Triclinic Rb3LuBr5Cl from first principles

Rb3LuBr5Cl was derived from Rb3LaCl6 (R-3) by replacing La by Lu, then replacing 83.3% of the Cl by Br in an ordered pattern.

Method
The geometry is from r2SCAN (our DFT code, 500 eV cutoff). Values from the hybrid HSE06 (VASP) and PBEsol (our DFT code) follow a separate relaxation.

Computing times, on virtual CPUs of a shared AMD EPYC server
Method | k-points | One run
r2SCAN (our DFT code) | 4×4×4 | 2.5 min on 1 CPU
PBEsol (our DFT code) | 4×4×4 | 76 s on 1 CPU
r2SCAN+D4 (our DFT code) | 4×4×4 | 90 s on 1 CPU
HSE06 (VASP) | 2×2×2 | not given
One run is the wall time to compute the 10-atom cell from scratch, at fixed geometry with those k-points, plus any analysis of its bands, orbitals and charges, which differs between methods. Semilocal runs correct the energies, forces and stresses of HSE06 (VASP) for a coarse k-mesh, and a single run's time leaves them out.

The formation energy's elemental references include the Br2 molecule. The HSE06 k-mesh is coarse, which can put its gap about 0.05 eV off.

Structure
data_Rb3LuBr5Cl
_symmetry_space_group_name_H-M 'P1'
_symmetry_Int_Tables_number 1
_cell_length_a 7.654
_cell_length_b 8.073
_cell_length_c 8.29
_cell_angle_alpha 92.71
_cell_angle_beta 117.29
_cell_angle_gamma 116.09
loop_
_atom_site_label
_atom_site_fract_x
_atom_site_fract_y
_atom_site_fract_z
Br1 0.8806 0.189 0.6376
Br2 0.112 0.8171 0.3711
Br3 0.1392 0.3499 0.3221
Cl1 0.8502 0.6398 0.6637
Br4 0.4315 0.6954 0.8273
Br5 0.5638 0.3089 0.1735
Rb1 0.0002 0.9867 0.9921
Rb2 0.5419 0.7397 0.2881
Rb3 0.485 0.2715 0.7218
Lu1 0.9957 0.5019 0.5026

Properties
Property | Method and value
Band gap (eV) | r2SCAN gives 5.01, HSE06 gives 5.54, PBEsol gives 4.34
Formation energy (eV/atom) | r2SCAN gives −2.218, HSE06 gives −2.078, PBEsol gives −1.979
Volume per atom (Å³) | r2SCAN gives 38.85, HSE06 gives 40.18, PBEsol gives 37.74
Bulk modulus (GPa) | PBEsol gives 13
Harmonic-mean electron mass (m_e) | r2SCAN gives 0.409, PBEsol gives 0.376

In r2SCAN the gap is nearly direct; the valence edge is mainly Br p.

Stability
At 0 K, r2SCAN finds a vibration that is very soft or unstable.